Crystal record: Co2PdNi3 (P3m1)

The starting structure is that of Ni (Fm-3m), with 1/6 of the Ni replaced by Pd and 1/3 of the Ni replaced by Co in one ordered arrangement.

How was it computed?
We optimised the atoms and lattice with plane-wave PBEsol in VASP, keeping the symmetry. For comparison we relaxed it with the machine-learned potential PET-OMat-S.

Computing times, on virtual CPUs of a shared AMD EPYC server
Method | k-points | One run
PBEsol (VASP) | 18×18×3 | 2.8 min on 4 CPUs
revTPSS (VASP) | 18×18×3 | 37 min on 6 CPUs
PET-OMat-S | n/a | under 1 s on 1 CPU
One run is the wall time to compute the 6-atom cell from scratch, at fixed geometry with those k-points, plus any analysis of its bands, orbitals and charges, which differs between methods.

The density of states is a broadened average over interpolated bands, and can be 20% or more from the value at the Fermi level itself. Bulk Co2PdNi3 was computed with parallel spins. At its relaxed geometry under PBEsol, the lower of two antiparallel starts ends within 15 meV per magnetic atom, so the true order is left open.

Where are the atoms?
The crystal is trigonal (P3m1). Its primitive cell in fractional coordinates:
a, b, c = 2.525, 2.525, 12.202 Å; α, β, γ = 90°, 90°, 120°
Co 0.3333 0.6667 0.1717
Co 0.3333 0.6667 0.6544
Ni 0 0 0.0129
Ni 0.6667 0.3333 0.3322
Ni 0 0 0.4959
Pd 0.6667 0.3333 0.8329

What does the calculation predict?
Property | Method and value
Formation energy (eV/atom) | PBEsol gives 0.068, PET-OMat-S gives 0.058
Spin moment per atom (μB) | PBEsol gives 0.94
Volume per atom (Å³) | PBEsol gives 11.23, PET-OMat-S gives 11.70
Bulk modulus (GPa) | PET-OMat-S gives 186
Density of states at E_F (states/eV per atom) | PBEsol gives 1.22

It has no band gap in PBEsol, and the states at the Fermi level are mainly Ni d and Co d.

What is known of its stability?
At 0 K, PET-OMat-S finds no imaginary vibration at the zone centre. In PBEsol it is unstable against its elements.